Relaxed structures: Sc8C3Se3O

One point defect at a time was put into Sc8C3Se3O: O interstitial; Sc interstitial; N interstitial. The perfect cell has 30 atoms. Its lattice was held, and the atoms relaxed.

Sc8C3Se3O (R-3m), relaxed in r2SCAN:
{"group": "R-3m", "cell": {"a": 6.891, "c": 18.123}, "sites": [["C", "9d", 0, 0.5, 0.5], ["O", "3b", 0, 0, 0.5], ["Sc", "6c", 0, 0, 0.2325], ["Sc", "18h", 0.0101, 0.5051, 0.7664], ["Se", "9e", 0, 0.5, 0]]}

Sc8C3Se3O (R-3m), relaxed in PBEsol:
{"group": "R-3m", "cell": {"a": 6.815, "c": 17.995}, "sites": [["C", "9d", 0, 0.5, 0.5], ["O", "3b", 0, 0, 0.5], ["Sc", "6c", 0, 0, 0.2328], ["Sc", "18h", 0.0082, 0.5041, 0.7665], ["Se", "9e", 0, 0.5, 0]]}

A neutral O interstitial in Sc8C3Se3O (R-3m), 30-atom cell, relaxed in r2SCAN:
{"group": "R-3m", "cell": {"a": 6.891, "c": 36.247}, "sites": [["C", "18h", 0.0027, 0.5013, 0.7484], ["O", "3a", 0, 0, 0], ["O", "6c", 0, 0, 0.2481], ["Sc", "6c", 0, 0, 0.1154], ["Sc", "6c", 0, 0, 0.383], ["Sc", "18h", 0.0016, 0.5008, 0.8859], ["Sc", "18h", 0.0338, 0.5169, 0.6211], ["Se", "9d", 0, 0.5, 0.5], ["Se", "9e", 0, 0.5, 0]]}

A neutral O interstitial in Sc8C3Se3O (R-3m), 30-atom cell, relaxed in PBEsol:
{"group": "R-3m", "cell": {"a": 6.815, "c": 35.989}, "sites": [["C", "18h", 0.0023, 0.5011, 0.7485], ["O", "3a", 0, 0, 0], ["O", "6c", 0, 0, 0.2486], ["Sc", "6c", 0, 0, 0.1154], ["Sc", "6c", 0, 0, 0.3827], ["Sc", "18h", 0.0038, 0.5019, 0.8862], ["Sc", "18h", 0.0328, 0.5164, 0.6213], ["Se", "9d", 0, 0.5, 0.5], ["Se", "9e", 0, 0.5, 0]]}

A neutral Sc interstitial in Sc8C3Se3O (R-3m), 30-atom cell, relaxed in r2SCAN (doubtful: the result may have an error that comes from the set-up or the analysis):
{"group": "C2", "cell": {"a": 11.936, "b": 6.891, "c": 12.721, "beta": 108.23}, "sites": [["C", "4c", 0.0011, 0.7403, 0.7542], ["C", "4c", 0.0016, 0.2453, 0.7554], ["C", "4c", 0.2432, 0.4931, 0.2424], ["O", "4c", 0.2441, 0.9841, 0.2416], ["Sc", "2b", 0, 0.8764, 0.5], ["Sc", "4c", 0.1116, 0.4889, 0.857], ["Sc", "4c", 0.1137, 0.4937, 0.3438], ["Sc", "4c", 0.1157, 0.0003, 0.3372], ["Sc", "4c", 0.1179, 0.9933, 0.8519], ["Sc", "4c", 0.1225, 0.262, 0.1388], ["Sc", "4c", 0.1303, 0.7352, 0.1465], ["Sc", "4c", 0.1314, 0.2268, 0.6516], ["Sc", "4c", 0.148, 0.7267, 0.6738], ["Se", "2a", 0, 0.9908, 0], ["Se", "2b", 0, 0.4883, 0.5], ["Se", "4c", 0.2389, 0.7536, 0.5021], ["Se", "4c", 0.2492, 0.7413, 0.9997]]}

A neutral Sc interstitial in Sc8C3Se3O (R-3m), 30-atom cell, relaxed in PBEsol (doubtful: the result may have an error that comes from the set-up or the analysis):
{"group": "C2", "cell": {"a": 11.803, "b": 6.815, "c": 12.625, "beta": 108.16}, "sites": [["C", "4c", 0.001, 0.749, 0.2541], ["C", "4c", 0.0016, 0.2531, 0.2549], ["C", "4c", 0.2441, 0.5011, 0.7433], ["O", "4c", 0.2448, 0.9901, 0.7409], ["Sc", "2a", 0, 0.8949, 0], ["Sc", "4c", 0.1121, 0.497, 0.3572], ["Sc", "4c", 0.1139, 0.502, 0.8443], ["Sc", "4c", 0.1169, 0.0068, 0.837], ["Sc", "4c", 0.1179, 0.0014, 0.3522], ["Sc", "4c", 0.1233, 0.2676, 0.6394], ["Sc", "4c", 0.13, 0.7429, 0.6456], ["Sc", "4c", 0.1337, 0.2407, 0.1533], ["Sc", "4c", 0.1478, 0.7335, 0.1734], ["Se", "2a", 0, 0.5021, 0], ["Se", "2b", 0, 0.9988, 0.5], ["Se", "4c", 0.2398, 0.7612, 0.0021], ["Se", "4c", 0.2492, 0.7493, 0.4995]]}

A neutral N interstitial in Sc8C3Se3O (R-3m), 30-atom cell, relaxed in r2SCAN:
{"group": "R-3m", "cell": {"a": 6.891, "c": 36.247}, "sites": [["C", "18h", 0.0019, 0.501, 0.7483], ["N", "3a", 0, 0, 0], ["O", "6c", 0, 0, 0.2465], ["Sc", "6c", 0, 0, 0.115], ["Sc", "6c", 0, 0, 0.3826], ["Sc", "18h", 0.0042, 0.5021, 0.8866], ["Sc", "18h", 0.041, 0.5205, 0.6232], ["Se", "9d", 0, 0.5, 0.5], ["Se", "9e", 0, 0.5, 0]]}

A neutral N interstitial in Sc8C3Se3O (R-3m), 30-atom cell, relaxed in PBEsol:
{"group": "R-3m", "cell": {"a": 6.815, "c": 35.989}, "sites": [["C", "18h", 0.0014, 0.5007, 0.7484], ["N", "3a", 0, 0, 0], ["O", "6c", 0, 0, 0.2473], ["Sc", "6c", 0, 0, 0.115], ["Sc", "6c", 0, 0, 0.3823], ["Sc", "18h", 0.0059, 0.503, 0.8869], ["Sc", "18h", 0.0398, 0.5199, 0.6232], ["Se", "9d", 0, 0.5, 0.5], ["Se", "9e", 0, 0.5, 0]]}
